Relaxed structures: LuThAl6

Films of LuThAl6 with (11-20) faces were cut to different thicknesses. Each has the bulk's composition, and bare surfaces. The in-plane lattice was held at the bulk's, and all atoms relaxed.

LuThAl6 (P-6m2), relaxed in r2SCAN+D3(BJ)-ATM:
{"group": "P-6m2", "cell": {"a": 6.333, "c": 4.551}, "sites": [["Al", "3j", 0.5254, 0.0508, 0], ["Al", "3k", 0.373, 0.1865, 0.5], ["Lu", "1a", 0, 0, 0], ["Th", "1d", "1/3", "2/3", 0.5]]}

The (11-20) surface of LuThAl6 (P-6m2), 6.3 Å film, relaxed in r2SCAN:
16
Lattice="4.5648 0 0 0 11.0209 0 0 0 18.9635" pbc="T T F"
Al 1.141 6.242 6.498
Al 3.424 4.581 6.576
Al 3.424 7.077 7.705
Al 1.141 3.874 7.893
Th 1.141 9.197 7.891
Lu 3.424 1.965 8.205
Al 3.424 4.81 9.304
Al 1.141 6.338 9.258
Al 1.141 0.827 9.705
Al 3.424 10.321 9.66
Lu 3.424 7.475 10.758
Th 1.141 3.687 11.073
Al 1.141 9.384 11.07
Al 3.424 1.566 11.259
Al 3.424 10.092 12.388
Al 1.141 0.731 12.466

The (11-20) surface of LuThAl6 (P-6m2), 6.3 Å film, relaxed in PBEsol:
16
Lattice="4.5769 0 0 0 10.9105 0 0 0 18.9635" pbc="T T F"
Al 1.144 6.2 6.531
Al 3.433 4.533 6.598
Al 3.433 7.046 7.744
Al 1.144 3.787 7.916
Th 1.144 9.131 7.89
Lu 3.433 1.905 8.167
Al 3.433 4.735 9.318
Al 1.144 6.305 9.293
Al 3.433 10.191 9.646
Al 1.144 0.849 9.67
Lu 3.433 7.36 10.796
Al 1.144 9.242 11.048
Th 1.144 3.676 11.073
Al 3.433 1.591 11.219
Al 1.144 0.744 12.433
Al 3.433 9.988 12.365

The (11-20) surface of LuThAl6 (P-6m2), 6.3 Å film, relaxed in r2SCAN+D3(BJ)-ATM:
16
Lattice="4.5518 0 0 0 10.9694 0 0 0 18.9635" pbc="T T F"
Al 1.138 6.213 6.507
Al 3.414 4.559 6.579
Al 3.414 7.049 7.732
Al 1.138 3.849 7.916
Th 1.138 9.173 7.87
Lu 3.414 1.936 8.178
Al 3.414 4.777 9.309
Al 1.138 6.322 9.271
Al 1.138 0.837 9.693
Al 3.414 10.262 9.654
Lu 3.414 7.421 10.786
Al 1.138 9.333 11.047
Th 1.138 3.688 11.094
Al 3.414 1.564 11.231
Al 3.414 10.044 12.385
Al 1.138 0.728 12.457

The (11-20) surface of LuThAl6 (P-6m2), 9.4 Å film, relaxed in r2SCAN:
24
Lattice="4.5648 0 0 0 11.0209 0 0 0 22.1125" pbc="T T F"
Al 3.424 4.62 6.529
Al 1.141 6.258 6.537
Al 1.141 3.893 7.817
Al 3.424 7.085 7.764
Th 1.141 9.163 7.915
Lu 3.424 1.958 8.147
Al 3.424 4.824 9.224
Al 1.141 6.367 9.313
Al 1.141 0.776 9.64
Al 3.424 10.215 9.656
Al 3.424 1.522 11.056
Th 1.141 3.679 11.056
Lu 3.424 7.375 11.056
Al 1.141 9.359 11.056
Al 1.141 0.776 12.472
Al 3.424 10.215 12.456
Al 1.141 6.367 12.799
Al 3.424 4.824 12.889
Lu 3.424 1.958 13.965
Th 1.141 9.163 14.197
Al 1.141 3.893 14.295
Al 3.424 7.085 14.348
Al 3.424 4.62 15.583
Al 1.141 6.258 15.575

The (11-20) surface of LuThAl6 (P-6m2), 9.4 Å film, relaxed in PBEsol:
24
Lattice="4.5769 0 0 0 10.9105 0 0 0 22.1125" pbc="T T F"
Al 3.433 4.566 6.556
Al 1.144 6.198 6.576
Al 3.433 7.043 7.811
Al 1.144 3.806 7.85
Th 1.144 9.094 7.937
Lu 3.433 1.902 8.141
Al 3.433 4.755 9.262
Al 1.144 6.325 9.357
Al 1.144 0.801 9.633
Al 3.433 10.104 9.658
Al 3.433 1.549 11.056
Th 1.144 3.65 11.056
Lu 3.433 7.301 11.056
Al 1.144 9.238 11.056
Al 1.144 0.801 12.48
Al 3.433 10.104 12.454
Al 1.144 6.325 12.755
Al 3.433 4.755 12.851
Lu 3.433 1.902 13.971
Th 1.144 9.094 14.175
Al 1.144 3.806 14.262
Al 3.433 7.043 14.301
Al 1.144 6.198 15.537
Al 3.433 4.566 15.556

The (11-20) surface of LuThAl6 (P-6m2), 9.4 Å film, relaxed in r2SCAN+D3(BJ)-ATM:
24
Lattice="4.5518 0 0 0 10.9694 0 0 0 22.1125" pbc="T T F"
Al 3.414 4.598 6.538
Al 1.138 6.229 6.546
Al 1.138 3.867 7.831
Al 3.414 7.058 7.784
Th 1.138 9.133 7.915
Lu 3.414 1.936 8.147
Al 3.414 4.796 9.23
Al 1.138 6.344 9.322
Al 1.138 0.778 9.645
Al 3.414 10.163 9.663
Al 3.414 1.522 11.056
Th 1.138 3.667 11.056
Lu 3.414 7.335 11.056
Al 1.138 9.306 11.056
Al 3.414 10.163 12.449
Al 1.138 0.778 12.467
Al 1.138 6.344 12.791
Al 3.414 4.796 12.883
Lu 3.414 1.936 13.965
Th 1.138 9.133 14.197
Al 1.138 3.867 14.282
Al 3.414 7.058 14.328
Al 3.414 4.598 15.575
Al 1.138 6.229 15.567

The (11-20) surface of LuThAl6 (P-6m2), 12.6 Å film, relaxed in r2SCAN:
32
Lattice="4.5648 0 0 0 11.0209 0 0 0 25.2614" pbc="T T F"
Al 3.424 4.648 6.517
Al 1.141 6.288 6.496
Al 1.141 3.931 7.788
Al 3.424 7.093 7.761
Th 1.141 9.171 7.9
Lu 3.424 2 8.206
Al 3.424 4.838 9.225
Al 1.141 6.363 9.274
Al 1.141 0.762 9.689
Al 3.424 10.217 9.668
Th 1.141 3.652 11.024
Lu 3.424 7.346 11.045
Al 1.141 9.366 11.026
Al 3.424 1.513 11.136
Al 3.424 10.194 12.416
Al 1.141 0.785 12.5
Al 3.424 4.684 12.845
Al 1.141 6.296 12.761
Al 3.424 7.023 14.126
Lu 3.424 1.836 14.216
Al 1.141 3.855 14.236
Th 1.141 9.163 14.238
Al 3.424 4.706 15.593
Al 1.141 6.272 15.573
Al 1.141 0.853 15.987
Al 3.424 10.348 16.037
Lu 3.424 7.511 17.056
Th 1.141 3.661 17.361
Al 3.424 1.582 17.5
Al 1.141 9.441 17.473
Al 3.424 10.158 18.745
Al 1.141 0.777 18.765

The (11-20) surface of LuThAl6 (P-6m2), 12.6 Å film, relaxed in PBEsol:
32
Lattice="4.5769 0 0 0 10.9105 0 0 0 25.2614" pbc="T T F"
Al 3.433 4.592 6.564
Al 1.144 6.232 6.55
Al 1.144 3.853 7.84
Al 3.433 7.049 7.825
Th 1.144 9.097 7.937
Lu 3.433 1.952 8.227
Al 3.433 4.772 9.283
Al 1.144 6.322 9.341
Al 1.144 0.772 9.699
Al 3.433 10.099 9.683
Th 1.144 3.617 11.042
Al 1.144 9.24 11.039
Al 3.433 1.529 11.15
Lu 3.433 7.274 11.064
Al 3.433 10.084 12.442
Al 1.144 0.8 12.529
Al 1.144 6.255 12.732
Al 3.433 4.629 12.819
Al 3.433 6.984 14.112
Lu 3.433 1.819 14.197
Al 1.144 3.785 14.222
Th 1.144 9.072 14.22
Al 3.433 4.644 15.578
Al 1.144 6.227 15.563
Al 1.144 0.866 15.921
Al 3.433 10.227 15.979
Lu 3.433 7.407 17.034
Th 1.144 3.641 17.325
Al 3.433 1.594 17.437
Al 1.144 9.308 17.421
Al 1.144 0.776 18.711
Al 3.433 10.047 18.697

The (11-20) surface of LuThAl6 (P-6m2), 12.6 Å film, relaxed in r2SCAN+D3(BJ)-ATM:
32
Lattice="4.5518 0 0 0 10.9694 0 0 0 25.2614" pbc="T T F"
Al 3.414 4.623 6.532
Al 1.138 6.262 6.514
Al 1.138 3.909 7.809
Al 3.414 7.065 7.786
Th 1.138 9.141 7.905
Lu 3.414 1.98 8.214
Al 3.414 4.812 9.239
Al 1.138 6.341 9.291
Al 1.138 0.76 9.702
Al 3.414 10.164 9.68
Th 1.138 3.637 11.031
Al 1.138 9.314 11.03
Al 3.414 1.51 11.142
Lu 3.414 7.309 11.054
Al 3.414 10.144 12.418
Al 1.138 0.784 12.503
Al 3.414 4.66 12.843
Al 1.138 6.269 12.758
Al 3.414 6.995 14.12
Lu 3.414 1.824 14.208
Al 1.138 3.829 14.231
Th 1.138 9.122 14.23
Al 3.414 4.68 15.582
Al 1.138 6.245 15.56
Al 1.138 0.856 15.97
Al 3.414 10.297 16.023
Lu 3.414 7.465 17.048
Th 1.138 3.657 17.357
Al 3.414 1.58 17.476
Al 1.138 9.393 17.452
Al 1.138 0.777 18.748
Al 3.414 10.107 18.73

The (11-20) surface of LuThAl6 (P-6m2), 15.7 Å film, relaxed in r2SCAN:
40
Lattice="4.5648 0 0 0 11.0209 0 0 0 28.4104" pbc="T T F"
Al 3.424 4.661 6.523
Al 1.141 6.317 6.48
Al 1.141 3.965 7.791
Al 3.424 7.107 7.753
Th 1.141 9.189 7.87
Lu 3.424 2.024 8.201
Al 3.424 4.864 9.231
Al 1.141 6.389 9.266
Al 3.424 10.223 9.647
Al 1.141 0.764 9.678
Th 1.141 3.658 11.018
Al 1.141 9.367 10.995
Al 3.424 1.513 11.125
Lu 3.424 7.354 11.071
Al 3.424 10.189 12.386
Al 1.141 0.76 12.476
Al 1.141 6.281 12.799
Al 3.424 4.684 12.852
Lu 3.424 1.81 14.205
Al 1.141 3.864 14.205
Al 3.424 7.004 14.205
Th 1.141 9.12 14.205
Al 3.424 4.684 15.558
Al 1.141 6.281 15.611
Al 1.141 0.76 15.935
Al 3.424 10.189 16.025
Al 3.424 1.513 17.285
Lu 3.424 7.354 17.339
Th 1.141 3.658 17.392
Al 1.141 9.367 17.415
Al 1.141 0.764 18.733
Al 3.424 10.223 18.764
Al 1.141 6.389 19.145
Al 3.424 4.864 19.179
Lu 3.424 2.024 20.209
Th 1.141 9.189 20.541
Al 1.141 3.965 20.619
Al 3.424 7.107 20.658
Al 3.424 4.661 21.887
Al 1.141 6.317 21.93

The (11-20) surface of LuThAl6 (P-6m2), 15.7 Å film, relaxed in PBEsol:
40
Lattice="4.5769 0 0 0 10.9105 0 0 0 28.4104" pbc="T T F"
Al 3.433 4.604 6.584
Al 1.144 6.258 6.554
Al 3.433 7.066 7.831
Al 1.144 3.883 7.855
Th 1.144 9.117 7.925
Lu 3.433 1.973 8.238
Al 3.433 4.798 9.302
Al 1.144 6.345 9.348
Al 1.144 0.775 9.706
Al 3.433 10.105 9.681
Al 1.144 9.242 11.028
Th 1.144 3.621 11.05
Lu 3.433 7.282 11.108
Al 3.433 1.531 11.159
Al 3.433 10.08 12.432
Al 1.144 0.778 12.527
Al 3.433 4.625 12.844
Al 1.144 6.233 12.788
Lu 3.433 1.796 14.205
Al 1.144 3.793 14.205
Al 3.433 6.96 14.205
Th 1.144 9.029 14.205
Al 3.433 4.625 15.566
Al 1.144 6.233 15.622
Al 1.144 0.778 15.884
Al 3.433 10.08 15.978
Al 3.433 1.531 17.251
Lu 3.433 7.282 17.302
Th 1.144 3.621 17.36
Al 1.144 9.242 17.383
Al 1.144 0.775 18.704
Al 3.433 10.105 18.73
Al 3.433 4.798 19.108
Al 1.144 6.345 19.063
Lu 3.433 1.973 20.172
Th 1.144 9.117 20.486
Al 1.144 3.883 20.555
Al 3.433 7.066 20.579
Al 3.433 4.604 21.827
Al 1.144 6.258 21.856

The (11-20) surface of LuThAl6 (P-6m2), 15.7 Å film, relaxed in r2SCAN+D3(BJ)-ATM:
40
Lattice="4.5518 0 0 0 10.9694 0 0 0 28.4104" pbc="T T F"
Al 3.414 4.636 6.545
Al 1.138 6.291 6.506
Al 1.138 3.943 7.819
Al 3.414 7.081 7.784
Th 1.138 9.16 7.881
Lu 3.414 2.004 8.216
Al 3.414 4.838 9.252
Al 1.138 6.367 9.29
Al 1.138 0.763 9.698
Al 3.414 10.171 9.666
Th 1.138 3.642 11.032
Al 1.138 9.316 11.007
Al 3.414 1.51 11.139
Lu 3.414 7.317 11.087
Al 3.414 10.139 12.396
Al 1.138 0.759 12.488
Al 1.138 6.253 12.802
Al 3.414 4.66 12.856
Lu 3.414 1.799 14.205
Al 1.138 3.838 14.205
Al 3.414 6.974 14.205
Th 1.138 9.076 14.205
Al 3.414 4.66 15.555
Al 1.138 6.253 15.608
Al 1.138 0.759 15.923
Al 3.414 10.139 16.014
Al 3.414 1.51 17.271
Lu 3.414 7.317 17.324
Th 1.138 3.642 17.379
Al 1.138 9.316 17.403
Al 1.138 0.763 18.712
Al 3.414 10.171 18.745
Al 1.138 6.367 19.12
Al 3.414 4.838 19.159
Lu 3.414 2.004 20.195
Th 1.138 9.16 20.529
Al 1.138 3.943 20.592
Al 3.414 7.081 20.626
Al 3.414 4.636 21.866
Al 1.138 6.291 21.904
